Relaxed structures: Pb

The crystal structure of Pb was changed from fcc to hcp or bcc. The composition was held, and the atoms and the lattice relaxed within each structure's symmetry.

Pb (Fm-3m), relaxed in PBE (Quantum ESPRESSO):
{"group": "Fm-3m", "cell": {"a": 5.05}, "sites": [["Pb", "4a", 0, 0, 0]]}

Pb (Fm-3m), relaxed in optB86b-vdW (VASP):
{"group": "Fm-3m", "cell": {"a": 4.981}, "sites": [["Pb", "4a", 0, 0, 0]]}

Pb (P63/mmc), relaxed in PBE (Quantum ESPRESSO):
{"group": "P6_3/mmc", "cell": {"a": 3.542, "c": 5.849}, "sites": [["Pb", "2c", "1/3", "2/3", 0.25]]}

Pb (Im-3m), unstable to distortion according to a learned potential, relaxed in PBE (Quantum ESPRESSO):
{"group": "Im-3m", "cell": {"a": 3.995}, "sites": [["Pb", "2a", 0, 0, 0]]}

Pb (Im-3m), unstable to distortion according to a learned potential, relaxed in optB86b-vdW (VASP):
{"group": "Im-3m", "cell": {"a": 3.94}, "sites": [["Pb", "2a", 0, 0, 0]]}

Pb (Im-3m), unstable to distortion according to a learned potential, relaxed in r2SCAN (VASP):
{"group": "Im-3m", "cell": {"a": 3.947}, "sites": [["Pb", "2a", 0, 0, 0]]}
